Relaxed structures: InGaAl4P2As4

Biaxial strain was applied to InGaAl4P2As4 in the (100) plane. Positive strain is tensile. Indices refer to the conventional cell of the ordered crystal (Cm). The atoms and the rest of the lattice relaxed, so that the only stress is the imposed one.

InGaAl4P2As4 (Cm), relaxed in AM05 (Quantum ESPRESSO):
{"group": "Cm", "cell": {"a": 6.953, "b": 12.034, "c": 6.953, "beta": 109.3}, "sites": [["Al", "4b", 0.0023, 0.3386, 0.9975], ["Al", "4b", 0.003, 0.1648, 0.4975], ["As", "4b", 0.1251, 0.3354, 0.3736], ["As", "4b", 0.1312, 0.1752, 0.8705], ["Ga", "2a", 0.4937, 0, 0.5054], ["In", "2a", 0.4948, 0.5, 0.0055], ["P", "2a", 0.1081, 0.5, 0.8678], ["P", "2a", 0.1305, 0, 0.3931]]}

InGaAl4P2As4 (Cm), +1% biaxial strain in the (100) plane, relaxed in r2SCAN (our DFT code):
{"group": "Cm", "cell": {"a": 6.929, "b": 12.149, "c": 7.02, "beta": 109.57}, "sites": [["Al", "4b", 0.4965, 0.3349, 0.5018], ["Al", "4b", 0.4969, 0.1616, 0.0025], ["As", "4b", 0.3696, 0.3244, 0.1302], ["As", "4b", 0.376, 0.1649, 0.6272], ["Ga", "2a", 0.0051, 0.5, 0.4942], ["In", "2a", 0.0027, 0, 0.9943], ["P", "2a", 0.371, 0.5, 0.6064], ["P", "2a", 0.3932, 0, 0.1317]]}

InGaAl4P2As4 (Cm), +1% biaxial strain in the (100) plane, relaxed in PBEsol (our DFT code):
{"group": "Cm", "cell": {"a": 6.914, "b": 12.129, "c": 7.008, "beta": 109.57}, "sites": [["Al", "4b", 0.0033, 0.3387, 0.9978], ["Al", "4b", 0.0036, 0.1649, 0.4979], ["As", "4b", 0.1237, 0.3354, 0.3731], ["As", "4b", 0.1301, 0.1753, 0.87], ["Ga", "2a", 0.4949, 0, 0.5059], ["In", "2a", 0.4971, 0.5, 0.006], ["P", "2a", 0.1073, 0.5, 0.8677], ["P", "2a", 0.1293, 0, 0.3931]]}

InGaAl4P2As4 (Cm), +2% biaxial strain in the (100) plane, relaxed in r2SCAN (our DFT code):
{"group": "Cm", "cell": {"a": 6.907, "b": 12.27, "c": 7.089, "beta": 109.84}, "sites": [["Al", "4b", 0.4958, 0.3349, 0.5015], ["Al", "4b", 0.496, 0.1615, 0.0025], ["As", "4b", 0.3706, 0.3245, 0.1306], ["As", "4b", 0.3772, 0.165, 0.6277], ["Ga", "2a", 0.0043, 0.5, 0.4937], ["In", "2a", 0.0008, 0, 0.9937], ["P", "2a", 0.3721, 0.5, 0.6066], ["P", "2a", 0.3937, 0, 0.1316]]}

InGaAl4P2As4 (Cm), +2% biaxial strain in the (100) plane, relaxed in PBEsol (our DFT code):
{"group": "Cm", "cell": {"a": 6.89, "b": 12.249, "c": 7.077, "beta": 109.85}, "sites": [["Al", "4b", 0.0044, 0.1649, 0.4983], ["Al", "4b", 0.0044, 0.3388, 0.9978], ["As", "4b", 0.1225, 0.3353, 0.3726], ["As", "4b", 0.1289, 0.1753, 0.8695], ["Ga", "2a", 0.4957, 0, 0.5064], ["In", "2a", 0.499, 0.5, 0.0066], ["P", "2a", 0.1066, 0.5, 0.8678], ["P", "2a", 0.1281, 0, 0.3928]]}

InGaAl4P2As4 (Cm), +3% biaxial strain in the (100) plane, relaxed in r2SCAN (our DFT code):
{"group": "Cm", "cell": {"a": 6.888, "b": 12.39, "c": 7.159, "beta": 110.11}, "sites": [["Al", "4b", 0.0049, 0.1651, 0.4989], ["Al", "4b", 0.005, 0.3385, 0.9975], ["As", "4b", 0.1218, 0.335, 0.3719], ["As", "4b", 0.1284, 0.1755, 0.869], ["Ga", "2a", 0.4964, 0, 0.5068], ["In", "2a", 0.0008, 0, 0.0069], ["P", "2a", 0.1057, 0.5, 0.8685], ["P", "2a", 0.1269, 0, 0.3932]]}

InGaAl4P2As4 (Cm), +3% biaxial strain in the (100) plane, relaxed in PBEsol (our DFT code):
{"group": "Cm", "cell": {"a": 6.867, "b": 12.37, "c": 7.146, "beta": 110.13}, "sites": [["Al", "4b", 0.4945, 0.1611, 0.0021], ["Al", "4b", 0.4947, 0.3351, 0.5013], ["As", "4b", 0.3722, 0.3248, 0.1309], ["As", "4b", 0.3787, 0.1647, 0.6279], ["Ga", "2a", 0.0034, 0.5, 0.4931], ["In", "2a", 0.4992, 0.5, 0.9927], ["P", "2a", 0.373, 0.5, 0.6076], ["P", "2a", 0.3941, 0, 0.1322]]}

InGaAl4P2As4 (Cm), +3% biaxial strain in the (100) plane, relaxed in AM05 (Quantum ESPRESSO):
{"group": "Cm", "cell": {"a": 6.885, "b": 12.395, "c": 7.161, "beta": 110.12}, "sites": [["Al", "4b", 0.0053, 0.1648, 0.4986], ["Al", "4b", 0.0054, 0.3389, 0.9977], ["As", "4b", 0.1216, 0.3353, 0.3722], ["As", "4b", 0.1279, 0.175, 0.8693], ["Ga", "2a", 0.4962, 0, 0.507], ["In", "2a", 0.0003, 0, 0.0073], ["P", "2a", 0.1061, 0.5, 0.8679], ["P", "2a", 0.127, 0, 0.3923]]}

InGaAl4P2As4 (Cm), +3% biaxial strain in the (100) plane, other dimensions held, relaxed in r2SCAN (our DFT code):
{"group": "Cm", "cell": {"a": 6.974, "b": 12.39, "c": 7.159, "beta": 109.84}, "sites": [["Al", "4b", 0.4957, 0.335, 0.5013], ["Al", "4b", 0.4962, 0.1616, 0.0028], ["As", "4b", 0.3705, 0.3246, 0.1305], ["As", "4b", 0.3768, 0.1651, 0.6277], ["Ga", "2a", 0.0047, 0.5, 0.4936], ["In", "2a", 0.0011, 0, 0.9938], ["P", "2a", 0.3721, 0.5, 0.6067], ["P", "2a", 0.3936, 0, 0.1311]]}

InGaAl4P2As4 (Cm), +3% biaxial strain in the (100) plane, other dimensions held, relaxed in PBEsol (our DFT code):
{"group": "Cm", "cell": {"a": 6.962, "b": 12.37, "c": 7.146, "beta": 109.83}, "sites": [["Al", "4b", 0.0042, 0.3387, 0.9975], ["Al", "4b", 0.0044, 0.1648, 0.4984], ["As", "4b", 0.1229, 0.3352, 0.3726], ["As", "4b", 0.1291, 0.1751, 0.8697], ["Ga", "2a", 0.4953, 0, 0.5064], ["In", "2a", 0.4986, 0.5, 0.0065], ["P", "2a", 0.1068, 0.5, 0.8682], ["P", "2a", 0.1281, 0, 0.3926]]}
